Crystal record: Ga5InP4As2 (Cm)

This crystal was derived from Ga5AlP4As2 (Cm; itself made from GaP by substitution) by replacing Al by In.

Method
VASP relaxed the cell in PBEsol, with PBE PAW potentials (P, Ga_d, As, In_d), a 450 eV cutoff, Gaussian smearing of 0.1 eV. That geometry also served for the hybrid HSE06@PBE (GPAW). A copy was also relaxed with the machine-learned potential PET-OMat-S.

Computing times, on virtual CPUs of a shared server
Method | k-points | One run
PBEsol (VASP) | 9×5×9 | not given
HSE06@PBE (GPAW) | 5×3×5 | 13 min on 4 CPUs
PET-OMat-S | n/a | under 1 s on 1 CPU
One run is the wall time to compute the 12-atom cell from scratch, at fixed geometry with those k-points, plus any analysis of its bands, orbitals and charges, which differs between methods.

The formation energy's elemental references include orthorhombic P.

Structure
The crystal is monoclinic (Cm). Its primitive cell in extended XYZ format, in Å:
12
Lattice="-3.9363 0 0 0 -7.9104 -0.0025 1.9682 1.9783 8.3738" pbc="T T T"
In -1.968 -5.952 8.271
P -1.968 -0.137 6.873
P 0 -2.025 4.153
P -1.968 -3.94 1.376
P -1.968 -3.822 6.939
Ga 0 -0.104 5.535
Ga -1.968 -2.062 2.831
Ga 0 -3.941 0.014
Ga 0 -3.854 5.624
Ga -1.968 -5.839 2.811
As 0 -5.892 4.257
As -1.968 -0.004 1.542

Stability
At 0 K, PET-OMat-S finds no imaginary vibration in a supercell of 24 atoms.

Properties
Property | Method and value
Band gap (eV) | PBEsol gives 0.77, HSE06@PBE gives 1.59
Formation energy (eV/atom) | PBEsol gives −0.327, PET-OMat-S gives −0.345
Volume per atom (Å³) | PBEsol gives 21.73, PET-OMat-S gives 22.67
Bulk modulus (GPa) | PET-OMat-S gives 66
Harmonic-mean electron mass (m_e) | PBEsol gives 0.079
Harmonic-mean hole mass (m_e) | PBEsol gives 0.16

In PBEsol the gap is direct; the valence edge is mainly As p and P p; the conduction edge is mainly Ga s and P s.